Relaxed structures: InGa4As4Sb

In InGa4As4Sb, every Sb atom was replaced by P or Bi. Each began in the structure of InGa4As4Sb, and the atoms and the lattice relaxed within its symmetry.

InGa4As4Sb (Imm2), relaxed in PBEsol (our DFT code):
{"group": "Imm2", "cell": {"a": 4.129, "b": 4.13, "c": 29.175}, "sites": [["As", "2b", 0, 0.5, 0.1519], ["As", "2b", 0, 0.5, 0.3544], ["As", "2b", 0, 0.5, 0.5423], ["As", "2b", 0, 0.5, 0.9485], ["Ga", "2a", 0, 0, 0.1986], ["Ga", "2a", 0, 0, 0.4015], ["Ga", "2a", 0, 0, 0.8073], ["Ga", "2a", 0, 0, 0.9956], ["In", "2a", 0, 0, 0.597], ["Sb", "2b", 0, 0.5, 0.753]]}

InGa4As4Sb (Imm2), relaxed in LDA (SIESTA):
{"group": "Imm2", "cell": {"a": 4.116, "b": 4.117, "c": 29.077}, "sites": [["As", "2b", 0, 0.5, 0.1518], ["As", "2b", 0, 0.5, 0.3543], ["As", "2b", 0, 0.5, 0.5425], ["As", "2b", 0, 0.5, 0.9486], ["Ga", "2a", 0, 0, 0.1987], ["Ga", "2a", 0, 0, 0.4015], ["Ga", "2a", 0, 0, 0.8071], ["Ga", "2a", 0, 0, 0.9957], ["In", "2a", 0, 0, 0.597], ["Sb", "2b", 0, 0.5, 0.7529]]}

InGa4As4P (Imm2), relaxed in PBEsol (our DFT code):
{"group": "Imm2", "cell": {"a": 4.027, "b": 4.027, "c": 28.548}, "sites": [["As", "2b", 0, 0.5, 0.1586], ["As", "2b", 0, 0.5, 0.3479], ["As", "2b", 0, 0.5, 0.5442], ["As", "2b", 0, 0.5, 0.9462], ["Ga", "2a", 0, 0, 0.2073], ["Ga", "2a", 0, 0, 0.397], ["Ga", "2a", 0, 0, 0.7987], ["Ga", "2a", 0, 0, 0.9955], ["In", "2a", 0, 0, 0.6015], ["P", "2b", 0, 0.5, 0.7531]]}

InGa4As4P (Imm2), relaxed in LDA (SIESTA):
{"group": "Imm2", "cell": {"a": 4.016, "b": 4.016, "c": 28.453}, "sites": [["As", "2b", 0, 0.5, 0.1585], ["As", "2b", 0, 0.5, 0.3478], ["As", "2b", 0, 0.5, 0.5444], ["As", "2b", 0, 0.5, 0.9462], ["Ga", "2a", 0, 0, 0.2073], ["Ga", "2a", 0, 0, 0.397], ["Ga", "2a", 0, 0, 0.7986], ["Ga", "2a", 0, 0, 0.9956], ["In", "2a", 0, 0, 0.6015], ["P", "2b", 0, 0.5, 0.753]]}

InGa4As4Bi (Imm2), relaxed in PBEsol (our DFT code):
{"group": "Imm2", "cell": {"a": 4.156, "b": 4.158, "c": 29.416}, "sites": [["As", "2a", 0, 0, 0.1498], ["As", "2a", 0, 0, 0.3564], ["As", "2a", 0, 0, 0.5417], ["As", "2a", 0, 0, 0.9493], ["Bi", "2a", 0, 0, 0.7529], ["Ga", "2b", 0, 0.5, 0.1959], ["Ga", "2b", 0, 0.5, 0.4029], ["Ga", "2b", 0, 0.5, 0.8099], ["Ga", "2b", 0, 0.5, 0.9957], ["In", "2b", 0, 0.5, 0.5956]]}

InGa4As4Bi (Imm2), relaxed in LDA (SIESTA):
{"group": "Imm2", "cell": {"a": 4.144, "b": 4.144, "c": 29.315}, "sites": [["As", "2a", 0, 0, 0.1497], ["As", "2a", 0, 0, 0.3563], ["As", "2a", 0, 0, 0.5419], ["As", "2a", 0, 0, 0.9493], ["Bi", "2a", 0, 0, 0.7529], ["Ga", "2b", 0, 0.5, 0.196], ["Ga", "2b", 0, 0.5, 0.4029], ["Ga", "2b", 0, 0.5, 0.8097], ["Ga", "2b", 0, 0.5, 0.9958], ["In", "2b", 0, 0.5, 0.5956]]}
